Relaxed structures: Zr3InCN

One point defect at a time was put into Zr3InCN: N vacancy; Zr vacancy (next to 3 C); Zr-on-In antisite. The perfect cell has 36 atoms. Its lattice was held, and the atoms relaxed.

Zr3InCN (P-3m1), relaxed in r2SCAN:
{"group": "P-3m1", "cell": {"a": 3.327, "c": 20.207}, "sites": [["C", "2d", "1/3", "2/3", 0.5703], ["In", "2c", 0, 0, 0.2469], ["N", "2d", "1/3", "2/3", 0.9354], ["Zr", "1a", 0, 0, 0], ["Zr", "1b", 0, 0, 0.5], ["Zr", "2d", "1/3", "2/3", 0.1249], ["Zr", "2d", "1/3", "2/3", 0.372]]}

Zr3InCN (P-3m1), relaxed in PBEsol:
{"group": "P-3m1", "cell": {"a": 3.306, "c": 19.98}, "sites": [["C", "2d", "1/3", "2/3", 0.4298], ["In", "2c", 0, 0, 0.2466], ["N", "2d", "1/3", "2/3", 0.0656], ["Zr", "1a", 0, 0, 0], ["Zr", "1b", 0, 0, 0.5], ["Zr", "2d", "1/3", "2/3", 0.6282], ["Zr", "2d", "1/3", "2/3", 0.8761]]}

Zr3InCN (P-3m1), relaxed in r2SCAN+D3(BJ)-ATM:
{"group": "P-3m1", "cell": {"a": 3.318, "c": 20.155}, "sites": [["C", "2d", "1/3", "2/3", 0.4297], ["In", "2c", 0, 0, 0.2469], ["N", "2d", "1/3", "2/3", 0.0646], ["Zr", "1a", 0, 0, 0], ["Zr", "1b", 0, 0, 0.5], ["Zr", "2d", "1/3", "2/3", 0.6282], ["Zr", "2d", "1/3", "2/3", 0.8748]]}

A neutral N vacancy in Zr3InCN (P-3m1), 36-atom cell, relaxed in r2SCAN:
{"group": "P31m", "cell": {"a": 5.763, "c": 20.207}, "sites": [["C", "1a", 0, 0, 0.5698], ["C", "2b", "1/3", "2/3", 0.5696], ["C", "3c", 0, 0.3336, 0.4293], ["In", "3c", 0, 0.6668, 0.7525], ["In", "3c", 0, 0.6697, 0.247], ["N", "2b", "1/3", "2/3", 0.936], ["N", "3c", 0, 0.3344, 0.0662], ["Zr", "1a", 0, 0, 0.1232], ["Zr", "1a", 0, 0, 0.3719], ["Zr", "2b", "1/3", "2/3", 0.1259], ["Zr", "2b", "1/3", "2/3", 0.3715], ["Zr", "3c", 0, 0.3335, 0.6272], ["Zr", "3c", 0, 0.3445, 0.875], ["Zr", "3c", 0, 0.6549, 0.0016], ["Zr", "3c", 0, 0.6665, 0.4994]]}

A neutral N vacancy in Zr3InCN (P-3m1), 36-atom cell, relaxed in PBEsol:
{"group": "P31m", "cell": {"a": 5.727, "c": 19.98}, "sites": [["C", "1a", 0, 0, 0.5698], ["C", "2b", "1/3", "2/3", 0.5696], ["C", "3c", 0, 0.3336, 0.4295], ["In", "3c", 0, 0.6671, 0.7527], ["In", "3c", 0, 0.6696, 0.2471], ["N", "2b", "1/3", "2/3", 0.9352], ["N", "3c", 0, 0.3338, 0.0662], ["Zr", "1a", 0, 0, 0.1228], ["Zr", "1a", 0, 0, 0.3718], ["Zr", "2b", "1/3", "2/3", 0.1257], ["Zr", "2b", "1/3", "2/3", 0.3714], ["Zr", "3c", 0, 0.3334, 0.6275], ["Zr", "3c", 0, 0.3438, 0.8751], ["Zr", "3c", 0, 0.6544, 0.0017], ["Zr", "3c", 0, 0.6666, 0.4995]]}

A neutral N vacancy in Zr3InCN (P-3m1), 36-atom cell, relaxed in r2SCAN+D3(BJ)-ATM:
{"group": "P31m", "cell": {"a": 5.747, "c": 20.155}, "sites": [["C", "1a", 0, 0, 0.5699], ["C", "2b", "1/3", "2/3", 0.5696], ["C", "3c", 0, 0.3336, 0.4293], ["In", "3c", 0, 0.6667, 0.7525], ["In", "3c", 0, 0.6697, 0.2471], ["N", "2b", "1/3", "2/3", 0.9359], ["N", "3c", 0, 0.3344, 0.0662], ["Zr", "1a", 0, 0, 0.1235], ["Zr", "1a", 0, 0, 0.3717], ["Zr", "2b", "1/3", "2/3", 0.1261], ["Zr", "2b", "1/3", "2/3", 0.3713], ["Zr", "3c", 0, 0.3335, 0.6274], ["Zr", "3c", 0, 0.3439, 0.8748], ["Zr", "3c", 0, 0.6553, 0.0015], ["Zr", "3c", 0, 0.6665, 0.4994]]}

A neutral Zr vacancy (next to 3 C) in Zr3InCN (P-3m1), 36-atom cell, relaxed in r2SCAN:
{"group": "P31m", "cell": {"a": 5.763, "c": 20.207}, "sites": [["C", "1a", 0, 0, 0.5687], ["C", "2b", "1/3", "2/3", 0.5719], ["C", "3c", 0, 0.3604, 0.4328], ["In", "3c", 0, 0.6628, 0.2474], ["In", "3c", 0, 0.6668, 0.7532], ["N", "1a", 0, 0, 0.9345], ["N", "2b", "1/3", "2/3", 0.9343], ["N", "3c", 0, 0.3334, 0.0637], ["Zr", "1a", 0, 0, 0.1249], ["Zr", "2b", "1/3", "2/3", 0.1229], ["Zr", "2b", "1/3", "2/3", 0.3737], ["Zr", "3c", 0, 0.3331, 0.8748], ["Zr", "3c", 0, 0.3338, 0.6285], ["Zr", "3c", 0, 0.6679, 0.9993], ["Zr", "3c", 0, 0.6745, 0.4986]]}

A neutral Zr vacancy (next to 3 C) in Zr3InCN (P-3m1), 36-atom cell, relaxed in PBEsol:
{"group": "P31m", "cell": {"a": 5.727, "c": 19.98}, "sites": [["C", "1a", 0, 0, 0.5684], ["C", "2b", "1/3", "2/3", 0.5712], ["C", "3c", 0, 0.3578, 0.432], ["In", "3c", 0, 0.6656, 0.2472], ["In", "3c", 0, 0.6668, 0.7534], ["N", "1a", 0, 0, 0.9338], ["N", "2b", "1/3", "2/3", 0.9336], ["N", "3c", 0, 0.3336, 0.0649], ["Zr", "1a", 0, 0, 0.1237], ["Zr", "2b", "1/3", "2/3", 0.1225], ["Zr", "2b", "1/3", "2/3", 0.3733], ["Zr", "3c", 0, 0.3331, 0.8759], ["Zr", "3c", 0, 0.3338, 0.6287], ["Zr", "3c", 0, 0.6675, 0.9995], ["Zr", "3c", 0, 0.6741, 0.4989]]}

A neutral Zr vacancy (next to 3 C) in Zr3InCN (P-3m1), 36-atom cell, relaxed in r2SCAN+D3(BJ)-ATM:
{"group": "P31m", "cell": {"a": 5.747, "c": 20.155}, "sites": [["C", "1a", 0, 0, 0.5686], ["C", "2b", "1/3", "2/3", 0.5717], ["C", "3c", 0, 0.3597, 0.4325], ["In", "3c", 0, 0.664, 0.2476], ["In", "3c", 0, 0.6668, 0.7531], ["N", "1a", 0, 0, 0.9346], ["N", "2b", "1/3", "2/3", 0.9344], ["N", "3c", 0, 0.3335, 0.0637], ["Zr", "1a", 0, 0, 0.1253], ["Zr", "2b", "1/3", "2/3", 0.1234], ["Zr", "2b", "1/3", "2/3", 0.3734], ["Zr", "3c", 0, 0.3331, 0.8745], ["Zr", "3c", 0, 0.3338, 0.6286], ["Zr", "3c", 0, 0.6677, 0.9994], ["Zr", "3c", 0, 0.6744, 0.4985]]}

A neutral Zr-on-In antisite in Zr3InCN (P-3m1), 36-atom cell, relaxed in r2SCAN:
{"group": "P31m", "cell": {"a": 5.763, "c": 20.207}, "sites": [["C", "3c", 0, 0.3335, 0.5711], ["C", "3c", 0, 0.6665, 0.4313], ["In", "1a", 0, 0, 0.7531], ["In", "2b", "1/3", "2/3", 0.2469], ["In", "2b", "1/3", "2/3", 0.7529], ["N", "3c", 0, 0.3331, 0.9348], ["N", "3c", 0, 0.6696, 0.063], ["Zr", "1a", 0, 0, 0.2452], ["Zr", "1a", 0, 0, 0.5007], ["Zr", "1a", 0, 0, 0.9979], ["Zr", "2b", "1/3", "2/3", 0.5006], ["Zr", "2b", "1/3", "2/3", 0.9992], ["Zr", "3c", 0, 0.333, 0.1258], ["Zr", "3c", 0, 0.336, 0.3722], ["Zr", "3c", 0, 0.6648, 0.8744], ["Zr", "3c", 0, 0.6668, 0.6286]]}

A neutral Zr-on-In antisite in Zr3InCN (P-3m1), 36-atom cell, relaxed in PBEsol:
{"group": "P31m", "cell": {"a": 5.727, "c": 19.98}, "sites": [["C", "3c", 0, 0.3337, 0.5705], ["C", "3c", 0, 0.6666, 0.4307], ["In", "1a", 0, 0, 0.7532], ["In", "2b", "1/3", "2/3", 0.2465], ["In", "2b", "1/3", "2/3", 0.7532], ["N", "3c", 0, 0.3334, 0.9343], ["N", "3c", 0, 0.6685, 0.0647], ["Zr", "1a", 0, 0, 0.2454], ["Zr", "1a", 0, 0, 0.5003], ["Zr", "1a", 0, 0, 0.9986], ["Zr", "2b", "1/3", "2/3", 0.5002], ["Zr", "2b", "1/3", "2/3", 0.9997], ["Zr", "3c", 0, 0.332, 0.1254], ["Zr", "3c", 0, 0.3365, 0.3715], ["Zr", "3c", 0, 0.6653, 0.8756], ["Zr", "3c", 0, 0.6669, 0.6285]]}

A neutral Zr-on-In antisite in Zr3InCN (P-3m1), 36-atom cell, relaxed in r2SCAN+D3(BJ)-ATM:
{"group": "P31m", "cell": {"a": 5.747, "c": 20.155}, "sites": [["C", "3c", 0, 0.3335, 0.571], ["C", "3c", 0, 0.6665, 0.4312], ["In", "1a", 0, 0, 0.753], ["In", "2b", "1/3", "2/3", 0.247], ["In", "2b", "1/3", "2/3", 0.7529], ["N", "3c", 0, 0.3331, 0.9348], ["N", "3c", 0, 0.6694, 0.0632], ["Zr", "1a", 0, 0, 0.2453], ["Zr", "1a", 0, 0, 0.5006], ["Zr", "1a", 0, 0, 0.998], ["Zr", "2b", "1/3", "2/3", 0.5005], ["Zr", "2b", "1/3", "2/3", 0.9993], ["Zr", "3c", 0, 0.3331, 0.1262], ["Zr", "3c", 0, 0.3362, 0.3719], ["Zr", "3c", 0, 0.6648, 0.8742], ["Zr", "3c", 0, 0.6668, 0.6288]]}
